Relaxed structures: KYGa2Sb2

In KYGa2Sb2 at 3 GPa, every Ga atom was replaced by Al, Zn or In. Each began in the structure of KYGa2Sb2, and the atoms and the lattice relaxed at 3 GPa within its symmetry.

KYAl2Sb2 (Pmm2), at 3 GPa, relaxed in PBE (GPAW) (doubtful):
{"group": "Pmm2", "cell": {"a": 3.967, "b": 4.299, "c": 9.439}, "sites": [["Al", "1c", 0.5, 0, 0.6897], ["Al", "1d", 0.5, 0.5, 0.145], ["K", "1b", 0, 0.5, 0.4935], ["Sb", "1c", 0.5, 0, 0.2951], ["Sb", "1d", 0.5, 0.5, 0.8653], ["Y", "1a", 0, 0, 0.0115]]}

KYZn2Sb2 (Pmm2), at 3 GPa, relaxed in PBE (GPAW):
{"group": "Pmm2", "cell": {"a": 4.225, "b": 4.465, "c": 7.817}, "sites": [["K", "1b", 0, 0.5, 0.4985], ["Sb", "1c", 0.5, 0, 0.3198], ["Sb", "1d", 0.5, 0.5, 0.8419], ["Y", "1a", 0, 0, 0.008], ["Zn", "1c", 0.5, 0, 0.6684], ["Zn", "1d", 0.5, 0.5, 0.1634]]}

KYIn2Sb2 (Pmm2), at 3 GPa, relaxed in PBE (GPAW):
{"group": "Pmm2", "cell": {"a": 3.323, "b": 4.87, "c": 10.191}, "sites": [["In", "1c", 0.5, 0, 0.6832], ["In", "1d", 0.5, 0.5, 0.1531], ["K", "1b", 0, 0.5, 0.4948], ["Sb", "1c", 0.5, 0, 0.3013], ["Sb", "1d", 0.5, 0.5, 0.8568], ["Y", "1a", 0, 0, 0.0107]]}
